Computed properties of YSc2AlN4 (P2)

This crystal was derived from YSc2AlN4 (I4/mmm; itself made from YSc3N4 by substitution) by rearranging the Sc and Y atoms into a pattern of space group P2.

The geometry is from PBE (VASP, 520 eV cutoff) under symmetry constraints. Values from the machine-learned potential PET-OMAD-S+D3(BJ) follow a separate relaxation.

Computing times, on virtual CPUs of a shared server
Method | k-points | One run
PBE (VASP) | 5×5×4 | 4.9 min on 2 CPUs
PET-OMAD-S+D3(BJ) | n/a | under 1 s on 1 CPU
One run is the wall time to compute the 16-atom cell from scratch, at fixed geometry with those k-points, plus any analysis of its bands, orbitals and charges, which differs between methods.

The crystal is monoclinic (P2). Its primitive cell in POSCAR format:
YSc2AlN4
1.0
4.4275 0 3.2755
4.4208 0 -3.2664
0 6.5882 0
N Al Sc Y
8 2 4 2
Direct
0.766 0.2367 0.2581
0.274 0.7415 0.7857
0.2618 0.2571 0.0117
0.7645 0.7771 0.4971
0.234 0.7633 0.2581
0.726 0.2585 0.7857
0.7382 0.7429 0.0117
0.2355 0.2229 0.4971
0.5 0.5 0.9779
0 0 0.4456
0 0.5 0.2388
0.5 0 0.7531
0.5 0 0.2421
0 0 0.9958
0 0.5 0.7482
0.5 0.5 0.4936

Y has 6 N at 2.30 to 2.46 Å; Sc has 6 N at 2.16 to 2.40 Å.

At 0 K, PET-OMAD-S+D3(BJ) finds no imaginary vibration in a supercell of 64 atoms.

Property | Method and value
Band gap (eV) | PBE gives 0.66
Formation energy (eV/atom) | PBE gives −1.536, PET-OMAD-S+D3(BJ) gives −1.822
Volume per atom (Å³) | PBE gives 11.92, PET-OMAD-S+D3(BJ) gives 11.19
Bulk modulus (GPa) | PET-OMAD-S+D3(BJ) gives 185
Harmonic-mean electron mass (m_e) | PBE gives 0.378
Harmonic-mean hole mass (m_e) | PBE gives 0.86

In PBE the gap is indirect; the valence edge is mainly N p; the conduction edge is mainly Sc d and Y d.